Relaxed structures: Ba5Nb4O15

In Ba5Nb4O15, one Nb atom in 4 (3-fold site) was replaced by Ca or Ni. All runs used one cell of 24 atoms, in which the atoms and the lattice relaxed.

Ba5Nb4O15 (P-3m1), relaxed in B3PW91 (VASP):
{"group": "P-3m1", "cell": {"a": 5.801, "c": 11.838}, "sites": [["Ba", "1a", 0, 0, 0], ["Ba", "2d", "1/3", "2/3", 0.2083], ["Ba", "2d", "1/3", "2/3", 0.5694], ["Nb", "2c", 0, 0, 0.3155], ["Nb", "2d", "1/3", "2/3", 0.8953], ["O", "3e", 0, 0.5, 0], ["O", "6i", 0.1628, 0.3256, 0.3858], ["O", "6i", 0.17, 0.3399, 0.8091]]}

Ba5Nb4O15 (P-3m1), relaxed in LDA+U (SIESTA):
{"group": "P-3m1", "cell": {"a": 5.73, "c": 11.598}, "sites": [["Ba", "1a", 0, 0, 0], ["Ba", "2d", "1/3", "2/3", 0.2101], ["Ba", "2d", "1/3", "2/3", 0.5724], ["Nb", "2c", 0, 0, 0.3183], ["Nb", "2d", "1/3", "2/3", 0.8946], ["O", "3e", 0, 0.5, 0], ["O", "6i", 0.1662, 0.3325, 0.3896], ["O", "6i", 0.1677, 0.3354, 0.8065]]}

Ca substituting for Nb (3-fold site) in Ba5Nb4O15 (P-3m1), 1 in 4, spin-polarized, relaxed in HSE06 (our DFT code):
24
Lattice="5.8148 0 0 -2.9074 5.0357 0 0 0 12.1033" pbc="T T T"
Nb 2.907 1.679 1.237
O 1.515 0.875 2.193
O 4.3 0.875 2.193
O 2.907 3.287 2.193
Ba 0 3.357 2.354
Ca 0 0 3.649
O 0 2.098 4.803
O -1.091 3.987 4.803
O 1.091 3.987 4.803
Ba 2.907 1.679 5.43
Ba 0 3.357 7.223
O 1.409 0.814 7.468
O 4.405 0.814 7.468
O 2.907 3.408 7.468
Nb 0 0 8.334
Ba 2.907 1.679 9.628
O 0 1.713 9.757
O -1.424 4.179 9.757
O 1.424 4.179 9.757
Nb 0 3.357 10.846
Ba 0 0 12.044
O -1.433 2.53 12.013
O 1.433 2.53 12.013
O 0 5.012 12.013

Ca substituting for Nb (3-fold site) in Ba5Nb4O15 (P-3m1), 1 in 4, spin-polarized, relaxed in PBEsol (GPAW):
24
Lattice="5.7956 0 0 -2.8978 5.0191 0 0 0 11.9733" pbc="T T T"
Nb 2.898 1.673 1.245
O 1.504 0.868 2.209
O 4.292 0.868 2.209
O 2.898 3.283 2.209
Ba 0 3.346 2.334
Ca 0 0 3.672
O 0 2.08 4.761
O -1.097 3.979 4.761
O 1.097 3.979 4.761
Ba 2.898 1.673 5.295
Ba 0 3.346 7.151
O 1.414 0.816 7.349
O 4.382 0.816 7.349
O 2.898 3.387 7.349
Nb 0 0 8.211
Ba 2.898 1.673 9.512
O 0 1.699 9.637
O -1.426 4.17 9.637
O 1.426 4.17 9.637
Nb 0 3.346 10.724
Ba 0 0 11.926
O -1.433 2.519 11.896
O 1.433 2.519 11.896
O 0 5.001 11.896

Ca substituting for Nb (3-fold site) in Ba5Nb4O15 (P-3m1), 1 in 4, spin-polarized, relaxed in r2SCAN (our DFT code):
24
Lattice="5.8348 0 0 -2.9174 5.0531 0 0 0 12.0611" pbc="T T T"
Nb 2.917 1.684 1.25
O 1.517 0.876 2.219
O 4.318 0.876 2.219
O 2.917 3.301 2.219
Ba 0 3.369 2.35
Ca 0 0 3.675
O 0 2.091 4.792
O -1.107 4.008 4.792
O 1.107 4.008 4.792
Ba 2.917 1.684 5.348
Ba 0 3.369 7.2
O 1.421 0.82 7.412
O 4.414 0.82 7.412
O 2.917 3.413 7.412
Nb 0 0 8.277
Ba 2.917 1.684 9.583
O 0 1.715 9.713
O -1.432 4.195 9.713
O 1.432 4.195 9.713
Nb 0 3.369 10.805
Ba 0 0 12.013
O -1.441 2.537 11.983
O 1.441 2.537 11.983
O 0 5.032 11.983

Ca substituting for Nb (3-fold site) in Ba5Nb4O15 (P-3m1), 1 in 4, spin-polarized, relaxed in B3PW91 (VASP):
24
Lattice="5.8242 0 0 -2.9121 5.0439 0 0 0 12.1411" pbc="T T T"
Nb 2.912 1.681 1.236
O 1.516 0.876 2.194
O 4.308 0.876 2.194
O 2.912 3.293 2.194
Ba 0 3.363 2.363
Ca 0 0 3.659
O 0 2.098 4.82
O -1.095 3.995 4.82
O 1.095 3.995 4.82
Ba 2.912 1.681 5.458
Ba 0 3.363 7.247
O 1.412 0.815 7.494
O 4.412 0.815 7.494
O 2.912 3.413 7.494
Nb 0 0 8.365
Ba 2.912 1.681 9.656
O 0 1.715 9.787
O -1.427 4.187 9.787
O 1.427 4.187 9.787
Nb 0 3.363 10.88
O -1.435 2.534 12.048
O 1.435 2.534 12.048
O 0 5.02 12.048
Ba 0 0 12.083

Ca substituting for Nb (3-fold site) in Ba5Nb4O15 (P-3m1), 1 in 4, spin-polarized, relaxed in LDA+U (SIESTA):
24
Lattice="5.7486 0 0 -2.8743 4.9785 0 0 0 11.7873" pbc="T T T"
Nb 2.874 1.659 1.236
O 1.477 0.853 2.213
O 4.272 0.853 2.213
O 2.874 3.273 2.213
Ba 0 3.319 2.315
Ca 0 0 3.674
O 0 2.068 4.692
O -1.083 3.944 4.692
O 1.083 3.944 4.692
Ba 2.874 1.659 5.143
Ba 0 3.319 7.037
O 1.423 0.821 7.197
O 4.326 0.821 7.197
O 2.874 3.336 7.197
Nb 0 0 8.065
Ba 2.874 1.659 9.338
O 0 1.672 9.475
O -1.426 4.142 9.475
O 1.426 4.142 9.475
Nb 0 3.319 10.557
O -1.428 2.495 11.72
O 1.428 2.495 11.72
O 0 4.968 11.72
Ba 0 0 11.766

Ni substituting for Nb (3-fold site) in Ba5Nb4O15 (P-3m1), 1 in 4, spin-polarized, relaxed in HSE06 (our DFT code):
24
Lattice="5.7315 0 0 -2.8658 4.9637 0 0 0 11.7039" pbc="T T T"
O 2.866 0.001 0.036
O 1.434 2.481 0.036
O 4.298 2.481 0.036
Ba 0 0 0.054
Nb 2.866 1.655 1.295
O 1.449 0.837 2.302
O 4.283 0.837 2.302
O 2.866 3.29 2.302
Ba 0 3.309 2.461
Ni 0 0 3.588
O 0 1.505 4.464
O -1.563 4.211 4.464
O 1.563 4.211 4.464
Ba 2.866 1.655 4.902
Ba 0 3.309 6.68
O 1.413 0.816 7.162
O 4.319 0.816 7.162
O 2.866 3.332 7.162
Nb 0 0 7.986
Ba 2.866 1.655 9.277
O 0 1.684 9.468
O -1.407 4.121 9.468
O 1.407 4.121 9.468
Nb 0 3.309 10.5

Ni substituting for Nb (3-fold site) in Ba5Nb4O15 (P-3m1), 1 in 4, spin-polarized, relaxed in PBEsol (GPAW):
24
Lattice="5.7031 0 0 -2.8515 4.939 0 0 0 11.6554" pbc="T T T"
O 2.852 0.006 0.044
O 1.431 2.466 0.044
O 4.272 2.466 0.044
Ba 0 0 0.052
Nb 2.852 1.646 1.29
O 1.43 0.826 2.312
O 4.273 0.826 2.312
O 2.852 3.288 2.312
Ba 0 3.293 2.465
Ni 0 0 3.555
O 0 1.527 4.474
O -1.529 4.175 4.474
O 1.529 4.175 4.474
Ba 2.852 1.646 4.87
Ba 0 3.293 6.59
O 1.416 0.818 7.119
O 4.287 0.818 7.119
O 2.852 3.304 7.119
Nb 0 0 7.933
Ba 2.852 1.646 9.231
O 0 1.664 9.426
O -1.41 4.107 9.426
O 1.41 4.107 9.426
Nb 0 3.293 10.443

Ni substituting for Nb (3-fold site) in Ba5Nb4O15 (P-3m1), 1 in 4, spin-polarized, relaxed in r2SCAN (our DFT code):
24
Lattice="5.7457 0 0 -2.8729 4.976 0 0 0 11.7111" pbc="T T T"
O 2.873 0.004 0.039
O 1.44 2.486 0.039
O 4.306 2.486 0.039
Ba 0 0 0.056
Nb 2.873 1.659 1.297
O 1.445 0.834 2.316
O 4.301 0.834 2.316
O 2.873 3.307 2.316
Ba 0 3.317 2.481
Ni 0 0 3.6
O 0 1.521 4.486
O -1.556 4.215 4.486
O 1.556 4.215 4.486
Ba 2.873 1.659 4.899
Ba 0 3.317 6.646
O 1.424 0.822 7.153
O 4.321 0.822 7.153
O 2.873 3.331 7.153
Nb 0 0 7.973
Ba 2.873 1.659 9.276
O 0 1.682 9.467
O -1.416 4.135 9.467
O 1.416 4.135 9.467
Nb 0 3.317 10.497

Ni substituting for Nb (3-fold site) in Ba5Nb4O15 (P-3m1), 1 in 4, spin-polarized, relaxed in LDA+U (SIESTA):
24
Lattice="5.6491 0 0 -2.8245 4.8922 0 0 0 11.5852" pbc="T T T"
Ba 0 0 0.036
O 2.825 0.006 0.058
O 1.418 2.443 0.058
O 4.231 2.443 0.058
Nb 2.825 1.631 1.282
O 1.397 0.807 2.312
O 4.252 0.807 2.312
O 2.825 3.279 2.312
Ba 0 3.261 2.465
Ni 0 0 3.43
O 0 1.49 4.459
O -1.534 4.147 4.459
O 1.534 4.147 4.459
Ba 2.825 1.631 4.857
Ba 0 3.261 6.503
O 1.426 0.824 7.076
O 4.223 0.824 7.076
O 2.825 3.245 7.076
Nb 0 0 7.888
Ba 2.825 1.631 9.159
O 0 1.63 9.377
O -1.413 4.077 9.377
O 1.413 4.077 9.377
Nb 0 3.261 10.382
